Relaxed structures: Ba3SnO

Hydrostatic pressure was applied to Ba3SnO. The atoms and the lattice relaxed at each pressure.

Ba3SnO (Pm-3m), relaxed in N12 (VASP):
{"group": "Pm-3m", "cell": {"a": 5.41}, "sites": [["Ba", "3c", 0, 0.5, 0.5], ["O", "1b", 0.5, 0.5, 0.5], ["Sn", "1a", 0, 0, 0]]}

Ba3SnO (Pm-3m), relaxed in WC (ABINIT):
{"group": "Pm-3m", "cell": {"a": 5.409}, "sites": [["Ba", "3c", 0, 0.5, 0.5], ["O", "1b", 0.5, 0.5, 0.5], ["Sn", "1a", 0, 0, 0]]}

Ba3SnO (Pm-3m), relaxed in PBEsol+D3(BJ) (SIESTA):
{"group": "Pm-3m", "cell": {"a": 5.339}, "sites": [["Ba", "3c", 0, 0.5, 0.5], ["O", "1b", 0.5, 0.5, 0.5], ["Sn", "1a", 0, 0, 0]]}

Ba3SnO (Pm-3m), at 2 GPa, relaxed in r2SCAN (our DFT code):
{"group": "Pm-3m", "cell": {"a": 5.386}, "sites": [["Ba", "3c", 0, 0.5, 0.5], ["O", "1b", 0.5, 0.5, 0.5], ["Sn", "1a", 0, 0, 0]]}

Ba3SnO (Pm-3m), at 2 GPa, relaxed in PBEsol (our DFT code):
{"group": "Pm-3m", "cell": {"a": 5.312}, "sites": [["Ba", "3c", 0, 0.5, 0.5], ["O", "1b", 0.5, 0.5, 0.5], ["Sn", "1a", 0, 0, 0]]}

Ba3SnO (Pm-3m), at 2 GPa, relaxed in N12 (VASP):
{"group": "Pm-3m", "cell": {"a": 5.327}, "sites": [["Ba", "3c", 0, 0.5, 0.5], ["O", "1b", 0.5, 0.5, 0.5], ["Sn", "1a", 0, 0, 0]]}

Ba3SnO (Pm-3m), at 2 GPa, relaxed in r2SCAN+SOC (our DFT code):
{"group": "Pm-3m", "cell": {"a": 5.388}, "sites": [["Ba", "3c", 0, 0.5, 0.5], ["O", "1b", 0.5, 0.5, 0.5], ["Sn", "1a", 0, 0, 0]]}

Ba3SnO (Pm-3m), at 2 GPa, relaxed in PBEsol+D3(BJ) (SIESTA):
{"group": "Pm-3m", "cell": {"a": 5.265}, "sites": [["Ba", "3c", 0, 0.5, 0.5], ["O", "1b", 0.5, 0.5, 0.5], ["Sn", "1a", 0, 0, 0]]}

Ba3SnO (Pm-3m), at 4 GPa, relaxed in r2SCAN (our DFT code):
{"group": "Pm-3m", "cell": {"a": 5.319}, "sites": [["Ba", "3c", 0, 0.5, 0.5], ["O", "1b", 0.5, 0.5, 0.5], ["Sn", "1a", 0, 0, 0]]}

Ba3SnO (Pm-3m), at 4 GPa, relaxed in PBEsol (our DFT code):
{"group": "Pm-3m", "cell": {"a": 5.241}, "sites": [["Ba", "3c", 0, 0.5, 0.5], ["O", "1b", 0.5, 0.5, 0.5], ["Sn", "1a", 0, 0, 0]]}

Ba3SnO (Pm-3m), at 4 GPa, relaxed in N12 (VASP):
{"group": "Pm-3m", "cell": {"a": 5.259}, "sites": [["Ba", "3c", 0, 0.5, 0.5], ["O", "1b", 0.5, 0.5, 0.5], ["Sn", "1a", 0, 0, 0]]}

Ba3SnO (Pm-3m), at 4 GPa, relaxed in r2SCAN+SOC (our DFT code):
{"group": "Pm-3m", "cell": {"a": 5.321}, "sites": [["Ba", "3c", 0, 0.5, 0.5], ["O", "1b", 0.5, 0.5, 0.5], ["Sn", "1a", 0, 0, 0]]}

Ba3SnO (Pm-3m), at 4 GPa, relaxed in PBEsol+D3(BJ) (SIESTA):
{"group": "Pm-3m", "cell": {"a": 5.202}, "sites": [["Ba", "3c", 0, 0.5, 0.5], ["O", "1b", 0.5, 0.5, 0.5], ["Sn", "1a", 0, 0, 0]]}

Ba3SnO (Pm-3m), at 6 GPa, relaxed in r2SCAN (our DFT code):
{"group": "Pm-3m", "cell": {"a": 5.261}, "sites": [["Ba", "3c", 0, 0.5, 0.5], ["O", "1b", 0.5, 0.5, 0.5], ["Sn", "1a", 0, 0, 0]]}

Ba3SnO (Pm-3m), at 6 GPa, relaxed in PBEsol (our DFT code):
{"group": "Pm-3m", "cell": {"a": 5.185}, "sites": [["Ba", "3c", 0, 0.5, 0.5], ["O", "1b", 0.5, 0.5, 0.5], ["Sn", "1a", 0, 0, 0]]}

Ba3SnO (Pm-3m), at 6 GPa, relaxed in N12 (VASP):
{"group": "Pm-3m", "cell": {"a": 5.201}, "sites": [["Ba", "3c", 0, 0.5, 0.5], ["O", "1b", 0.5, 0.5, 0.5], ["Sn", "1a", 0, 0, 0]]}

Ba3SnO (Pm-3m), at 6 GPa, relaxed in WC (ABINIT):
{"group": "Pm-3m", "cell": {"a": 5.205}, "sites": [["Ba", "3c", 0, 0.5, 0.5], ["O", "1b", 0.5, 0.5, 0.5], ["Sn", "1a", 0, 0, 0]]}

Ba3SnO (Pm-3m), at 6 GPa, relaxed in r2SCAN+SOC (our DFT code):
{"group": "Pm-3m", "cell": {"a": 5.261}, "sites": [["Ba", "3c", 0, 0.5, 0.5], ["O", "1b", 0.5, 0.5, 0.5], ["Sn", "1a", 0, 0, 0]]}

Ba3SnO (Pm-3m), at 6 GPa, relaxed in PBEsol+D3(BJ) (SIESTA):
{"group": "Pm-3m", "cell": {"a": 5.15}, "sites": [["Ba", "3c", 0, 0.5, 0.5], ["O", "1b", 0.5, 0.5, 0.5], ["Sn", "1a", 0, 0, 0]]}
